Relaxed structures: Ca4Sb2O

Biaxial strain was applied to Ca4Sb2O in the (001) plane. Positive strain is tensile. The atoms and the rest of the lattice relaxed, so that the only stress is the imposed one.

Ca4Sb2O (I4/mmm), relaxed in PBEsol (VASP):
{"group": "I4/mmm", "cell": {"a": 4.649, "c": 16.138}, "sites": [["Ca", "4c", 0, 0.5, 0], ["Ca", "4e", 0, 0, 0.3352], ["O", "2b", 0, 0, 0.5], ["Sb", "4e", 0, 0, 0.1395]]}

Ca4Sb2O (I4/mmm), relaxed in PBE+D3(BJ) (CP2K):
{"group": "I4/mmm", "cell": {"a": 4.655, "c": 16.176}, "sites": [["Ca", "4c", 0, 0.5, 0], ["Ca", "4e", 0, 0, 0.3337], ["O", "2b", 0, 0, 0.5], ["Sb", "4e", 0, 0, 0.14]]}

Ca4Sb2O (I4/mmm), -0.8% biaxial strain in the (001) plane, relaxed in PBEsol (VASP):
{"group": "I4/mmm", "cell": {"a": 4.612, "c": 16.216}, "sites": [["Ca", "4c", 0, 0.5, 0], ["Ca", "4e", 0, 0, 0.3346], ["O", "2b", 0, 0, 0.5], ["Sb", "4e", 0, 0, 0.1396]]}

Ca4Sb2O (I4/mmm), -0.8% biaxial strain in the (001) plane, relaxed in PBE+D3(BJ) (CP2K):
{"group": "I4/mmm", "cell": {"a": 4.618, "c": 16.242}, "sites": [["Ca", "4c", 0, 0.5, 0], ["Ca", "4e", 0, 0, 0.3332], ["O", "2b", 0, 0, 0.5], ["Sb", "4e", 0, 0, 0.1401]]}

Ca4Sb2O (I4/mmm), +0.8% biaxial strain in the (001) plane, relaxed in PBEsol (VASP):
{"group": "I4/mmm", "cell": {"a": 4.686, "c": 16.062}, "sites": [["Ca", "4c", 0, 0.5, 0], ["Ca", "4e", 0, 0, 0.3357], ["O", "2b", 0, 0, 0.5], ["Sb", "4e", 0, 0, 0.1394]]}

Ca4Sb2O (I4/mmm), +0.8% biaxial strain in the (001) plane, relaxed in PBE+D3(BJ) (CP2K):
{"group": "I4/mmm", "cell": {"a": 4.693, "c": 16.11}, "sites": [["Ca", "4c", 0, 0.5, 0], ["Ca", "4e", 0, 0, 0.3342], ["O", "2b", 0, 0, 0.5], ["Sb", "4e", 0, 0, 0.1399]]}

Ca4Sb2O (I4/mmm), +1.6% biaxial strain in the (001) plane, relaxed in PBEsol (VASP):
{"group": "I4/mmm", "cell": {"a": 4.723, "c": 15.988}, "sites": [["Ca", "4c", 0, 0.5, 0], ["Ca", "4e", 0, 0, 0.3363], ["O", "2b", 0, 0, 0.5], ["Sb", "4e", 0, 0, 0.1392]]}

Ca4Sb2O (I4/mmm), +1.6% biaxial strain in the (001) plane, relaxed in PBE+D3(BJ) (CP2K):
{"group": "I4/mmm", "cell": {"a": 4.73, "c": 16.046}, "sites": [["Ca", "4c", 0, 0.5, 0], ["Ca", "4e", 0, 0, 0.3346], ["O", "2b", 0, 0, 0.5], ["Sb", "4e", 0, 0, 0.1397]]}

Ca4Sb2O (I4/mmm), +1.6% biaxial strain in the (001) plane, other dimensions held, relaxed in PBEsol (VASP):
{"group": "I4/mmm", "cell": {"a": 4.723, "c": 16.138}, "sites": [["Ca", "4c", 0, 0.5, 0], ["Ca", "4e", 0, 0, 0.336], ["O", "2b", 0, 0, 0.5], ["Sb", "4e", 0, 0, 0.1391]]}

Ca4Sb2O (I4/mmm), +1.6% biaxial strain in the (001) plane, other dimensions held, relaxed in PBE+D3(BJ) (CP2K):
{"group": "I4/mmm", "cell": {"a": 4.73, "c": 16.176}, "sites": [["Ca", "4c", 0, 0.5, 0], ["Ca", "4e", 0, 0, 0.3343], ["O", "2b", 0, 0, 0.5], ["Sb", "4e", 0, 0, 0.1396]]}
